Relaxed structures: HfPt2

In HfPt2, every Hf atom was replaced by Sc, Ti or Zr. Each began in the structure of HfPt2, and the atoms and the lattice relaxed within its symmetry.

HfPt2 (I4/mmm), relaxed in BLYP (VASP):
{"group": "I4/mmm", "cell": {"a": 3.523, "c": 8.91}, "sites": [["Hf", "2a", 0, 0, 0], ["Pt", "4e", 0, 0, 0.3424]]}

HfPt2 (I4/mmm), relaxed in MS-B86bl (VASP):
{"group": "I4/mmm", "cell": {"a": 3.421, "c": 8.642}, "sites": [["Hf", "2a", 0, 0, 0], ["Pt", "4e", 0, 0, 0.3396]]}

HfPt2 (I4/mmm), relaxed in r2SCAN+D3(BJ)+SOC (our DFT code):
{"group": "I4/mmm", "cell": {"a": 3.423, "c": 8.64}, "sites": [["Hf", "2a", 0, 0, 0], ["Pt", "4e", 0, 0, 0.3396]]}

ScPt2 (I4/mmm), unstable to distortion according to a learned potential, relaxed in PBEsol (our DFT code):
{"group": "I4/mmm", "cell": {"a": 3.317, "c": 9.013}, "sites": [["Pt", "4e", 0, 0, 0.3407], ["Sc", "2a", 0, 0, 0]]}

ScPt2 (I4/mmm), unstable to distortion according to a learned potential, relaxed in BLYP (VASP):
{"group": "I4/mmm", "cell": {"a": 3.44, "c": 9.296}, "sites": [["Pt", "4e", 0, 0, 0.3442], ["Sc", "2a", 0, 0, 0]]}

ScPt2 (I4/mmm), unstable to distortion according to a learned potential, relaxed in MS-B86bl (VASP):
{"group": "I4/mmm", "cell": {"a": 3.36, "c": 8.969}, "sites": [["Pt", "4e", 0, 0, 0.3386], ["Sc", "2a", 0, 0, 0]]}

ScPt2 (I4/mmm), unstable to distortion according to a learned potential, relaxed in r2SCAN+D3(BJ)+SOC (our DFT code):
{"group": "I4/mmm", "cell": {"a": 3.334, "c": 8.951}, "sites": [["Pt", "4e", 0, 0, 0.3395], ["Sc", "2a", 0, 0, 0]]}

TiPt2 (I4/mmm), unstable to distortion according to a learned potential, relaxed in PBEsol (our DFT code):
{"group": "I4/mmm", "cell": {"a": 3.266, "c": 8.602}, "sites": [["Pt", "4e", 0, 0, 0.3437], ["Ti", "2a", 0, 0, 0]]}

TiPt2 (I4/mmm), unstable to distortion according to a learned potential, relaxed in BLYP (VASP):
{"group": "I4/mmm", "cell": {"a": 3.359, "c": 8.936}, "sites": [["Pt", "4e", 0, 0, 0.3465], ["Ti", "2a", 0, 0, 0]]}

TiPt2 (I4/mmm), unstable to distortion according to a learned potential, relaxed in MS-B86bl (VASP):
{"group": "I4/mmm", "cell": {"a": 3.281, "c": 8.592}, "sites": [["Pt", "4e", 0, 0, 0.343], ["Ti", "2a", 0, 0, 0]]}

TiPt2 (I4/mmm), unstable to distortion according to a learned potential, relaxed in r2SCAN+D3(BJ)+SOC (our DFT code):
{"group": "I4/mmm", "cell": {"a": 3.269, "c": 8.576}, "sites": [["Pt", "4e", 0, 0, 0.3432], ["Ti", "2a", 0, 0, 0]]}

ZrPt2 (I4/mmm), relaxed in PBEsol (our DFT code):
{"group": "I4/mmm", "cell": {"a": 3.449, "c": 8.618}, "sites": [["Pt", "4e", 0, 0, 0.3385], ["Zr", "2a", 0, 0, 0]]}

ZrPt2 (I4/mmm), relaxed in BLYP (VASP):
{"group": "I4/mmm", "cell": {"a": 3.564, "c": 8.875}, "sites": [["Pt", "4e", 0, 0, 0.3411], ["Zr", "2a", 0, 0, 0]]}

ZrPt2 (I4/mmm), relaxed in MS-B86bl (VASP):
{"group": "I4/mmm", "cell": {"a": 3.464, "c": 8.627}, "sites": [["Pt", "4e", 0, 0, 0.3382], ["Zr", "2a", 0, 0, 0]]}

ZrPt2 (I4/mmm), relaxed in r2SCAN+D3(BJ)+SOC (our DFT code):
{"group": "I4/mmm", "cell": {"a": 3.459, "c": 8.607}, "sites": [["Pt", "4e", 0, 0, 0.3382], ["Zr", "2a", 0, 0, 0]]}

TiPt2 (I4/mmm), held on the lattice of HfPt2, relaxed in r2SCAN (our DFT code):
{"group": "I4/mmm", "cell": {"a": 3.439, "c": 8.709}, "sites": [["Pt", "4e", 0, 0, 0.3439], ["Ti", "2a", 0, 0, 0]]}

TiPt2 (I4/mmm), held on the lattice of HfPt2, relaxed in PBEsol (our DFT code):
{"group": "I4/mmm", "cell": {"a": 3.421, "c": 8.642}, "sites": [["Pt", "4e", 0, 0, 0.343], ["Ti", "2a", 0, 0, 0]]}

TiPt2 (I4/mmm), held on the lattice of HfPt2, relaxed in BLYP (VASP):
{"group": "I4/mmm", "cell": {"a": 3.523, "c": 8.913}, "sites": [["Pt", "4e", 0, 0, 0.3456], ["Ti", "2a", 0, 0, 0]]}

TiPt2 (I4/mmm), held on the lattice of HfPt2, relaxed in MS-B86bl (VASP):
{"group": "I4/mmm", "cell": {"a": 3.421, "c": 8.641}, "sites": [["Pt", "4e", 0, 0, 0.3427], ["Ti", "2a", 0, 0, 0]]}

TiPt2 (I4/mmm), held on the lattice of HfPt2, relaxed in r2SCAN+D3(BJ)+SOC (our DFT code):
{"group": "I4/mmm", "cell": {"a": 3.423, "c": 8.64}, "sites": [["Pt", "4e", 0, 0, 0.3427], ["Ti", "2a", 0, 0, 0]]}
